Relaxed structures: ZrO2

Biaxial strain was applied to ZrO2 in the (001) plane. Positive strain is tensile. The atoms and the rest of the lattice relaxed, so that the only stress is the imposed one.

ZrO2 (Pca21), -0.5% biaxial strain in the (001) plane, relaxed in PBEsol (VASP):
{"group": "Pca2_1", "cell": {"a": 5.232, "b": 5.029, "c": 5.091}, "sites": [["O", "4a", 0.1322, 0.9286, 0.1094], ["O", "4a", 0.2339, 0.4603, 0.4997], ["Zr", "4a", 0.0316, 0.7323, 0.7469]]}

ZrO2 (Pca21), -0.5% biaxial strain in the (001) plane, relaxed in LDA (CP2K):
{"group": "Pca2_1", "cell": {"a": 5.184, "b": 4.99, "c": 5.046}, "sites": [["O", "4a", 0.1311, 0.9268, 0.1109], ["O", "4a", 0.2355, 0.4597, 0.4989], ["Zr", "4a", 0.0316, 0.732, 0.7462]]}

ZrO2 (Pca21), -1% biaxial strain in the (001) plane, relaxed in PBEsol (VASP):
{"group": "Pca2_1", "cell": {"a": 5.205, "b": 5.004, "c": 5.108}, "sites": [["O", "4a", 0.1314, 0.9275, 0.1101], ["O", "4a", 0.2352, 0.4589, 0.4993], ["Zr", "4a", 0.0318, 0.7318, 0.7466]]}

ZrO2 (Pca21), -1% biaxial strain in the (001) plane, relaxed in LDA (CP2K):
{"group": "Pca2_1", "cell": {"a": 5.158, "b": 4.965, "c": 5.064}, "sites": [["O", "4a", 0.1301, 0.9256, 0.1116], ["O", "4a", 0.2368, 0.4583, 0.4985], ["Zr", "4a", 0.0319, 0.7316, 0.7459]]}

ZrO2 (Pca21), -1.5% biaxial strain in the (001) plane, relaxed in PBEsol (VASP):
{"group": "Pca2_1", "cell": {"a": 5.179, "b": 4.978, "c": 5.127}, "sites": [["O", "4a", 0.1306, 0.9265, 0.1108], ["O", "4a", 0.2365, 0.4576, 0.4989], ["Zr", "4a", 0.0321, 0.7313, 0.7463]]}

ZrO2 (Pca21), -1.5% biaxial strain in the (001) plane, relaxed in LDA (CP2K):
{"group": "Pca2_1", "cell": {"a": 5.132, "b": 4.94, "c": 5.082}, "sites": [["O", "4a", 0.1292, 0.9246, 0.1122], ["O", "4a", 0.2378, 0.4571, 0.4981], ["Zr", "4a", 0.0321, 0.7312, 0.7457]]}

ZrO2 (Pca21), -1.5% biaxial strain in the (001) plane, other dimensions held, relaxed in PBEsol (VASP):
{"group": "Pca2_1", "cell": {"a": 5.179, "b": 4.978, "c": 5.074}, "sites": [["O", "4a", 0.1282, 0.9238, 0.1139], ["O", "4a", 0.2378, 0.4567, 0.4972], ["Zr", "4a", 0.0322, 0.7311, 0.7448]]}

ZrO2 (Pca21), -1.5% biaxial strain in the (001) plane, other dimensions held, relaxed in LDA (CP2K):
{"group": "Pca2_1", "cell": {"a": 5.132, "b": 4.94, "c": 5.028}, "sites": [["O", "4a", 0.1266, 0.922, 0.1153], ["O", "4a", 0.2389, 0.4564, 0.4965], ["Zr", "4a", 0.0322, 0.731, 0.7442]]}
